CsSb4F13 (I-4)

CsSb4F13 was built from CsAs4F13 (I-4) by replacing As by Sb.

Method
We optimised the atoms and lattice with plane-wave PBEsol in our DFT code, keeping the symmetry. We then ran the hybrid HSE06@PBE (GPAW) on the result. For comparison we relaxed it with the machine-learned potential SevenNet-0.

Computing times, on virtual CPUs of a shared Intel Xeon (Granite Rapids) server
Method | k-points | One run
PBEsol (our DFT code) | 4×4×4 | 1.8 min on 1 CPU
r2SCAN (our DFT code) | 4×4×4 | 92 s on 4 CPUs
HSE06@PBE (GPAW) | 2×2×2 | not given
SevenNet-0 | n/a | under 1 s on 1 CPU
One run is the wall time to compute the 18-atom cell from scratch, at fixed geometry with those k-points, plus any analysis of its bands, orbitals and charges, which differs between methods.

The HSE06@PBE k-mesh misses a band edge, which was reached by a step of 0.12 eV along the PBEsol bands.

Structure
The crystal is tetragonal (I-4). Its primitive cell in fractional coordinates:
a, b, c = 7.542, 7.542, 7.542 Å; α, β, γ = 101.48°, 101.48°, 127.01°
F 0.7329 0.1695 0.7103
F 0.9774 0.2671 0.4366
F 0.8305 0.5408 0.5634
F 0.4592 0.0226 0.2897
F 0.3844 0.0355 0.8657
F 0.25 0.75 0.5
F 0.5582 0.7946 0.0669
F 0.5087 0.4418 0.2365
F 0.2054 0.2723 0.7635
F 0.7277 0.4913 0.9331
F 0.1698 0.5187 0.1343
F 0.9645 0.8302 0.349
F 0.4813 0.6156 0.651
Sb 0.4788 0.1906 0.6819
Sb 0.2031 0.5212 0.7118
Sb 0.8094 0.4913 0.2882
Sb 0.5087 0.7969 0.3181
Cs 0 0 0

Properties
Method | Band gap (eV) | Formation energy (eV/atom) | Volume per atom (Å³) | Bulk modulus (GPa)
PBEsol | 4.57 | −2.412 | 17.03 | 19
HSE06@PBE | 5.91 | n/a | n/a | n/a
SevenNet-0 | n/a | −2.418 | 18.51 | n/a

In PBEsol the gap is indirect; the valence edge is mainly F p and Sb s; the conduction edge is mainly Sb p. In VASP, PBEsol gives a volume per atom of 16.59 Å³.

Stability
At 0 K, PBEsol finds no imaginary vibration at the zone centre, though SevenNet-0 finds it unstable, with imaginary vibration at the zone centre (down to 31i cm⁻¹).